Relaxed structures: YSi2TaO8

One point defect at a time was put into YSi2TaO8: O vacancy (site 1 of 2); Si vacancy (site 1 of 2); Si vacancy (site 2 of 2). The perfect cell has 36 atoms. Its lattice was held, and the atoms relaxed.

A neutral O vacancy (site 1 of 2) in YSi2TaO8 (I-4m2), 36-atom cell, relaxed in r2SCAN (VASP):
35
Lattice="0 4.7168 4.7168 0 4.7168 -4.7168 -8.9237 0 4.7168" pbc="T T T"
O -2.477 6.134 -1.451
O -3.384 3.302 -1.415
O -4.822 5.553 -0.801
Si -0.087 4.566 -0.151
Ta -0.001 0.005 0.005
Si -5.957 4.731 0.015
Ta -2.994 4.751 0.035
O -4.822 3.915 0.836
O -7.092 5.546 0.829
O -1.134 5.477 0.76
O -1.838 8.624 0.833
O -0.486 1.441 1.441
O -8.438 3.276 1.444
O -2.477 3.266 1.417
O -3.436 6.192 1.476
O -5.448 8.02 1.475
Si -7.431 2.354 2.353
Y -4.46 2.354 2.354
Si -1.485 2.358 2.358
Y -7.434 7.087 2.37
Si -4.44 7.112 2.396
Y -1.446 7.088 2.371
O -8.438 1.444 3.276
O -6.427 3.265 3.265
O -0.499 3.283 3.283
O -5.448 6.191 3.304
O -4.099 3.893 3.893
O -7.802 5.501 3.877
O -1.838 5.55 3.907
O -7.088 8.627 3.91
Ta -5.991 4.714 4.714
Si -2.981 4.72 4.72
O -7.802 3.877 5.501
O -4.109 5.538 5.538
O -6.444 6.151 6.151

A neutral Si vacancy (site 1 of 2) in YSi2TaO8 (I-4m2), 36-atom cell, spin-polarized, relaxed in r2SCAN (VASP):
{"group": "I-4", "cell": {"a": 6.671, "c": 17.847}, "sites": [["O", "8g", 0.0081, 0.3043, 0.5249], ["O", "8g", 0.0085, 0.3073, 0.8626], ["O", "8g", 0.0116, 0.1768, 0.062], ["O", "8g", 0.0187, 0.1728, 0.3943], ["O", "8g", 0.0279, 0.2837, 0.1956], ["O", "8g", 0.042, 0.1718, 0.7322], ["Si", "2a", 0, 0, 0], ["Si", "4e", 0, 0, 0.3306], ["Si", "4f", 0, 0.5, 0.5804], ["Ta", "2b", 0, 0, 0.5], ["Ta", "4e", 0, 0, 0.1631], ["Y", "2d", 0, 0.5, 0.75], ["Y", "4f", 0, 0.5, 0.0912]]}

A neutral Si vacancy (site 1 of 2) in YSi2TaO8 (I-4m2), 36-atom cell, spin-polarized, relaxed in PBEsol (VASP):
{"group": "I-4", "cell": {"a": 6.665, "c": 17.831}, "sites": [["O", "8g", 0.0073, 0.3037, 0.5242], ["O", "8g", 0.0073, 0.3073, 0.862], ["O", "8g", 0.0108, 0.1785, 0.0622], ["O", "8g", 0.0146, 0.2809, 0.1956], ["O", "8g", 0.0175, 0.1732, 0.3954], ["O", "8g", 0.0359, 0.1739, 0.7317], ["Si", "2a", 0, 0, 0], ["Si", "4e", 0, 0, 0.3315], ["Si", "4f", 0, 0.5, 0.5801], ["Ta", "2b", 0, 0, 0.5], ["Ta", "4e", 0, 0, 0.1631], ["Y", "2d", 0, 0.5, 0.75], ["Y", "4f", 0, 0.5, 0.0933]]}

A neutral Si vacancy (site 2 of 2) in YSi2TaO8 (I-4m2), 36-atom cell, relaxed in r2SCAN (VASP):
{"group": "C2", "cell": {"a": 9.434, "b": 9.434, "c": 10.094, "beta": 117.86}, "sites": [["O", "4c", 0.0129, 0.677, 0.2137], ["O", "4c", 0.0147, 0.246, 0.7032], ["O", "4c", 0.0154, 0.8823, 0.6359], ["O", "4c", 0.0284, 0.9897, 0.8769], ["O", "4c", 0.1262, 0.7734, 0.6396], ["O", "4c", 0.1264, 0.488, 0.4451], ["O", "4c", 0.1449, 0.4233, 0.9534], ["O", "4c", 0.1545, 0.1793, 0.1102], ["O", "4c", 0.1813, 0.1795, 0.554], ["O", "4c", 0.1816, 0.7485, 0.0475], ["O", "4c", 0.1883, 0.4206, 0.6998], ["O", "4c", 0.2035, 0.4863, 0.2144], ["Si", "2a", 0, 0.0826, 0], ["Si", "4c", 0.1657, 0.5821, 0.328], ["Si", "4c", 0.1669, 0.3338, 0.8282], ["Ta", "2b", 0, 0.3329, 0.5], ["Ta", "4c", 0.1682, 0.8338, 0.8456], ["Y", "2a", 0, 0.5805, 0], ["Y", "4c", 0.1862, 0.1008, 0.3387]]}

A neutral Si vacancy (site 2 of 2) in YSi2TaO8 (I-4m2), 36-atom cell, relaxed in PBEsol (VASP):
{"group": "C2", "cell": {"a": 9.425, "b": 9.425, "c": 10.084, "beta": 117.86}, "sites": [["O", "4c", 0.0119, 0.6767, 0.2125], ["O", "4c", 0.014, 0.2457, 0.7024], ["O", "4c", 0.0165, 0.8802, 0.6354], ["O", "4c", 0.026, 0.9893, 0.8739], ["O", "4c", 0.1266, 0.4881, 0.4462], ["O", "4c", 0.1267, 0.7724, 0.6396], ["O", "4c", 0.1466, 0.4242, 0.9546], ["O", "4c", 0.1556, 0.1793, 0.1096], ["O", "4c", 0.1796, 0.7487, 0.0468], ["O", "4c", 0.1808, 0.1798, 0.553], ["O", "4c", 0.1883, 0.4212, 0.6984], ["O", "4c", 0.2033, 0.4855, 0.2133], ["Si", "2a", 0, 0.0816, 0], ["Si", "4c", 0.1659, 0.5819, 0.3279], ["Si", "4c", 0.1674, 0.334, 0.828], ["Ta", "2b", 0, 0.333, 0.5], ["Ta", "4c", 0.1678, 0.8335, 0.8463], ["Y", "2a", 0, 0.5798, 0], ["Y", "4c", 0.1901, 0.1047, 0.3389]]}
